Relaxed structures: Bi2FeAlO6

In Bi2FeAlO6, one Fe atom in 4 was replaced by Ni, Zn or Ru. All runs used one cell of 40 atoms, in which the atoms and the lattice relaxed.

Zn substituting for Fe in Bi2FeAlO6 (R3), 1 in 4, spin-polarized, not the ground state, relaxed in PBEsol (VASP):
{"group": "R3", "cell": {"a": 10.937, "c": 13.51}, "sites": [["Al", "3a", 0, 0, 0.2777], ["Al", "9b", 0.0015, 0.4999, 0.2842], ["Bi", "3a", 0, 0, 0.0037], ["Bi", "3a", 0, 0, 0.5077], ["Bi", "9b", 0.0003, 0.5031, 0.0059], ["Bi", "9b", 0.0059, 0.5061, 0.5101], ["Fe", "9b", 0.0026, 0.5004, 0.7778], ["O", "9b", 0.0018, 0.7227, 0.5428], ["O", "9b", 0.0532, 0.8676, 0.7116], ["O", "9b", 0.0559, 0.3739, 0.7154], ["O", "9b", 0.0618, 0.1714, 0.21], ["O", "9b", 0.1155, 0.6695, 0.7037], ["O", "9b", 0.1213, 0.4477, 0.2197], ["O", "9b", 0.1594, 0.0971, 0.3751], ["O", "9b", 0.1672, 0.0441, 0.8841], ["Zn", "3a", 0, 0, 0.7743]]}
